Ta2NbTi3C3 (P3m1)

This crystal was derived from Ta2NbMo3C3 (P3m1; itself made from Ta2C by substitution) by replacing Mo by Ti.

We optimised the atoms and lattice with plane-wave r2SCAN in our DFT code, keeping the symmetry. We then ran the hybrid HSE06 (our DFT code) on the result. For comparison we relaxed it with PBEsol (our DFT code) and the machine-learned potential PET-OMat-S.

Computing times, on virtual CPUs of a shared AMD EPYC server
Method | k-points | One run
r2SCAN (our DFT code) | 12×12×2 | 51 s on 1 CPU
PBEsol (our DFT code) | 12×12×2 | 33 s on 1 CPU
mBEEF (VASP) | 12×12×2 | not given
r2SCAN+D3(BJ)-ATM (our DFT code) | 12×12×2 | 36 s on 1 CPU
HSE06 (our DFT code) | 11×11×2 | 58 s on 4 CPUs
PET-OMat-S | n/a | under 1 s on 1 CPU
One run is the wall time to compute the 9-atom cell from scratch, at fixed geometry with those k-points, plus any analysis of its bands, orbitals and charges, which differs between methods.

The formation energy's elemental references include diamond-cubic C. HSE06 tends to make a metal's bands too wide and its moments too large, so a GGA is often nearer to measurement. The density of states is a broadened average over interpolated bands, and can be 20% or more from the value at the Fermi level itself.

The crystal is trigonal (P3m1). Its primitive cell in POSCAR format:
Ta2NbTi3C3
1.0
3.0783 0 0
-1.5391 2.6659 0
0 0 14.7631
C Nb Ti Ta
3 1 3 2
Direct
0.3333 0.6667 0.0026
0.3333 0.6667 0.3349
0.3333 0.6667 0.6677
0 0 0.9164
0.6667 0.3333 0.0826
0.6667 0.3333 0.4156
0.6667 0.3333 0.7483
0 0 0.2498
0 0 0.5823

Property | r2SCAN | HSE06 | PBEsol | PET-OMat-S
Formation energy (eV/atom) | −0.704 | n/a | −0.632 | −0.615
Volume per atom (Å³) | 13.46 | n/a | 13.17 | 13.62
Bulk modulus (GPa) | n/a | n/a | n/a | 176
Density of states at E_F (states/eV per atom) | 0.96 | 0.79 | 1.02 | n/a
Highest phonon at Γ (cm⁻¹) | n/a | n/a | 645 | 613

It has no band gap in r2SCAN, and the states at the Fermi level are mainly Ti d and Ta d. It has none in HSE06 either.

At 0 K, PBEsol finds it unstable, with imaginary vibration at the zone centre (down to 73i cm⁻¹).